Relaxed structures: SrC2

One point defect at a time was put into SrC2: C vacancy; Sr vacancy. The perfect cell has 48 atoms. Its lattice was held, and the atoms relaxed.

A neutral C vacancy in SrC2 (I4/mmm), 48-atom cell, spin-polarized, relaxed in PBE:
{"group": "I4mm", "cell": {"a": 11.662, "c": 13.611}, "sites": [["C", "2a", 0, 0, 0.2058], ["C", "2a", 0, 0, 0.2986], ["C", "2a", 0, 0, 0.7231], ["C", "4b", 0, 0.5, 0.2072], ["C", "4b", 0, 0.5, 0.2999], ["C", "8c", 0.2486, 0.2486, 0.2021], ["C", "8c", 0.2499, 0.2499, 0.7948], ["C", "8d", 0, 0.2353, 0.9521], ["C", "8d", 0, 0.2473, 0.5453], ["C", "8d", 0, 0.2513, 0.4527], ["C", "8d", 0, 0.2553, 0.0432], ["Sr", "2a", 0, 0, 0.0042], ["Sr", "2a", 0, 0, 0.5078], ["Sr", "4b", 0, 0.5, 0.0038], ["Sr", "8c", 0.2496, 0.2496, 0.4983], ["Sr", "8d", 0, 0.2447, 0.7476], ["Sr", "8d", 0, 0.252, 0.2495]]}
